Relaxed structures: YCu2Ga2

In YCu2Ga2, a fraction x of the Ga atoms was replaced by Al. Every composition used one cell of 10 atoms with 4 of these sites, and the atoms and the lattice relaxed.

YCu2Ga2 (Fmmm), relaxed in PBEsol (VASP):
{"group": "Fmmm", "cell": {"a": 5.798, "b": 5.824, "c": 9.818}, "sites": [["Cu", "8f", 0.25, 0.25, 0.25], ["Ga", "8i", 0, 0, 0.3759], ["Y", "4a", 0, 0, 0]]}

YCu2Ga2 (Fmmm), relaxed in r2SCAN (VASP):
{"group": "Fmmm", "cell": {"a": 5.844, "b": 5.867, "c": 9.861}, "sites": [["Cu", "8f", 0.25, 0.25, 0.25], ["Ga", "8i", 0, 0, 0.3752], ["Y", "4a", 0, 0, 0]]}

YCu2Ga2 (Fmmm), relaxed in MS0 (VASP):
{"group": "Fmmm", "cell": {"a": 5.839, "b": 5.852, "c": 9.751}, "sites": [["Cu", "8f", 0.25, 0.25, 0.25], ["Ga", "8i", 0, 0, 0.3736], ["Y", "4a", 0, 0, 0]]}

Y2Cu4AlGa3 (Amm2), relaxed in r2SCAN (VASP):
{"group": "Amm2", "cell": {"a": 5.791, "b": 5.992, "c": 9.783}, "sites": [["Al", "2b", 0.5, 0, 0.1487], ["Cu", "8f", 0.2495, 0.2209, 0.7498], ["Ga", "2a", 0, 0, 0.3526], ["Ga", "2a", 0, 0, 0.6057], ["Ga", "2b", 0.5, 0, 0.8937], ["Y", "2a", 0, 0, 0.0094], ["Y", "2b", 0.5, 0, 0.4909]]}

YCu2AlGa (Fmm2), relaxed in PBEsol (VASP):
{"group": "Fmm2", "cell": {"a": 5.832, "b": 5.866, "c": 9.82}, "sites": [["Al", "4a", 0, 0, 0.3732], ["Cu", "8b", 0.25, 0.25, 0.2498], ["Ga", "4a", 0, 0, 0.6253], ["Y", "4a", 0, 0, 0.0018]]}

YCu2AlGa (Fmm2), relaxed in r2SCAN (VASP):
{"group": "Fmm2", "cell": {"a": 5.876, "b": 5.906, "c": 9.849}, "sites": [["Al", "4a", 0, 0, 0.3723], ["Cu", "8b", 0.25, 0.25, 0.2502], ["Ga", "4a", 0, 0, 0.6258], ["Y", "4a", 0, 0, 0.0016]]}

YCu2AlGa (Fmm2), relaxed in MS0 (VASP):
{"group": "Fmm2", "cell": {"a": 5.889, "b": 5.918, "c": 9.715}, "sites": [["Al", "4a", 0, 0, 0.6295], ["Cu", "8b", 0.25, 0.25, 0.2501], ["Ga", "4a", 0, 0, 0.3717], ["Y", "4a", 0, 0, 0.9987]]}

Y2Cu4Al3Ga (Amm2), relaxed in r2SCAN (VASP):
{"group": "Amm2", "cell": {"a": 5.805, "b": 6.063, "c": 9.766}, "sites": [["Al", "2a", 0, 0, 0.3469], ["Al", "2b", 0.5, 0, 0.1561], ["Al", "2b", 0.5, 0, 0.8916], ["Cu", "8f", 0.2469, 0.2169, 0.7498], ["Ga", "2a", 0, 0, 0.6033], ["Y", "2a", 0, 0, 0.0096], ["Y", "2b", 0.5, 0, 0.4934]]}

YCu2Al2 (Fmmm), relaxed in PBEsol (VASP) (doubtful):
{"group": "Fmmm", "cell": {"a": 5.895, "b": 5.914, "c": 9.805}, "sites": [["Al", "8i", 0, 0, 0.3702], ["Cu", "8f", 0.25, 0.25, 0.25], ["Y", "4a", 0, 0, 0]]}

YCu2Al2 (Fmmm), relaxed in r2SCAN (VASP):
{"group": "Fmmm", "cell": {"a": 5.939, "b": 5.95, "c": 9.82}, "sites": [["Al", "8i", 0, 0, 0.3694], ["Cu", "8f", 0.25, 0.25, 0.25], ["Y", "4a", 0, 0, 0]]}
